Relaxed structures: CsRbAu2

In CsRbAu2, one Cs atom in 8 was replaced by Sr or Ba. All runs used one cell of 32 atoms, in which the atoms and the lattice relaxed.

CsRbAu2 (Fm-3m), relaxed in r2SCAN (our DFT code):
{"group": "Fm-3m", "cell": {"a": 8.389}, "sites": [["Au", "8c", 0.25, 0.25, 0.25], ["Cs", "4a", 0, 0, 0], ["Rb", "4b", 0, 0, 0.5]]}

CsRbAu2 (Fm-3m), relaxed in PBEsol (our DFT code):
{"group": "Fm-3m", "cell": {"a": 8.202}, "sites": [["Au", "8c", 0.25, 0.25, 0.25], ["Cs", "4a", 0, 0, 0], ["Rb", "4b", 0, 0, 0.5]]}

CsRbAu2 (Fm-3m), relaxed in r2SCAN+rVV10+SOC (our DFT code):
{"group": "Fm-3m", "cell": {"a": 8.224}, "sites": [["Au", "8c", 0.25, 0.25, 0.25], ["Cs", "4a", 0, 0, 0], ["Rb", "4b", 0, 0, 0.5]]}

CsRbAu2 (Fm-3m), relaxed in HSE06 (VASP):
{"group": "Fm-3m", "cell": {"a": 8.591}, "sites": [["Au", "8c", 0.25, 0.25, 0.25], ["Cs", "4a", 0, 0, 0], ["Rb", "4b", 0, 0, 0.5]]}

Sr substituting for Cs in CsRbAu2 (Fm-3m), 1 in 8, relaxed in r2SCAN (our DFT code):
{"group": "Fm-3m", "cell": {"a": 16.649}, "sites": [["Au", "32f", 0.1108, 0.1108, 0.1108], ["Au", "32f", 0.1258, 0.1258, 0.3742], ["Cs", "4b", 0, 0, 0.5], ["Cs", "24d", 0, 0.25, 0.25], ["Rb", "8c", 0.25, 0.25, 0.25], ["Rb", "24e", 0, 0, 0.2539], ["Sr", "4a", 0, 0, 0]]}

Sr substituting for Cs in CsRbAu2 (Fm-3m), 1 in 8, relaxed in PBEsol (our DFT code):
{"group": "Fm-3m", "cell": {"a": 16.301}, "sites": [["Au", "32f", 0.1105, 0.1105, 0.1105], ["Au", "32f", 0.1253, 0.1253, 0.3747], ["Cs", "4b", 0, 0, 0.5], ["Cs", "24d", 0, 0.25, 0.25], ["Rb", "8c", 0.25, 0.25, 0.25], ["Rb", "24e", 0, 0, 0.2544], ["Sr", "4a", 0, 0, 0]]}

Sr substituting for Cs in CsRbAu2 (Fm-3m), 1 in 8, relaxed in r2SCAN+rVV10+SOC (our DFT code):
{"group": "Fm-3m", "cell": {"a": 16.31}, "sites": [["Au", "32f", 0.1116, 0.1116, 0.1116], ["Au", "32f", 0.1257, 0.1257, 0.3743], ["Cs", "4b", 0, 0, 0.5], ["Cs", "24d", 0, 0.25, 0.25], ["Rb", "8c", 0.25, 0.25, 0.25], ["Rb", "24e", 0, 0, 0.2549], ["Sr", "4a", 0, 0, 0]]}

Sr substituting for Cs in CsRbAu2 (Fm-3m), 1 in 8, relaxed in HSE06 (VASP):
{"group": "Fm-3m", "cell": {"a": 17.01}, "sites": [["Au", "32f", 0.1101, 0.1101, 0.1101], ["Au", "32f", 0.1261, 0.1261, 0.3739], ["Cs", "4b", 0, 0, 0.5], ["Cs", "24d", 0, 0.25, 0.25], ["Rb", "8c", 0.25, 0.25, 0.25], ["Rb", "24e", 0, 0, 0.2528], ["Sr", "4a", 0, 0, 0]]}

Ba substituting for Cs in CsRbAu2 (Fm-3m), 1 in 8, relaxed in r2SCAN (our DFT code):
{"group": "Fm-3m", "cell": {"a": 16.703}, "sites": [["Au", "32f", 0.1148, 0.1148, 0.1148], ["Au", "32f", 0.1257, 0.1257, 0.3743], ["Ba", "4a", 0, 0, 0], ["Cs", "4b", 0, 0, 0.5], ["Cs", "24d", 0, 0.25, 0.25], ["Rb", "8c", 0.25, 0.25, 0.25], ["Rb", "24e", 0, 0, 0.2546]]}

Ba substituting for Cs in CsRbAu2 (Fm-3m), 1 in 8, relaxed in PBEsol (our DFT code):
{"group": "Fm-3m", "cell": {"a": 16.312}, "sites": [["Au", "32f", 0.1149, 0.1149, 0.1149], ["Au", "32f", 0.1256, 0.1256, 0.3744], ["Ba", "4a", 0, 0, 0], ["Cs", "4b", 0, 0, 0.5], ["Cs", "24d", 0, 0.25, 0.25], ["Rb", "8c", 0.25, 0.25, 0.25], ["Rb", "24e", 0, 0, 0.2545]]}

Ba substituting for Cs in CsRbAu2 (Fm-3m), 1 in 8, relaxed in r2SCAN+rVV10+SOC (our DFT code):
{"group": "Fm-3m", "cell": {"a": 16.353}, "sites": [["Au", "32f", 0.1161, 0.1161, 0.1161], ["Au", "32f", 0.1257, 0.1257, 0.3743], ["Ba", "4a", 0, 0, 0], ["Cs", "4b", 0, 0, 0.5], ["Cs", "24d", 0, 0.25, 0.25], ["Rb", "8c", 0.25, 0.25, 0.25], ["Rb", "24e", 0, 0, 0.2549]]}

Ba substituting for Cs in CsRbAu2 (Fm-3m), 1 in 8, relaxed in HSE06 (VASP):
{"group": "Fm-3m", "cell": {"a": 17.075}, "sites": [["Au", "32f", 0.114, 0.114, 0.114], ["Au", "32f", 0.126, 0.126, 0.374], ["Ba", "4a", 0, 0, 0], ["Cs", "4b", 0, 0, 0.5], ["Cs", "24d", 0, 0.25, 0.25], ["Rb", "8c", 0.25, 0.25, 0.25], ["Rb", "24e", 0, 0, 0.2535]]}
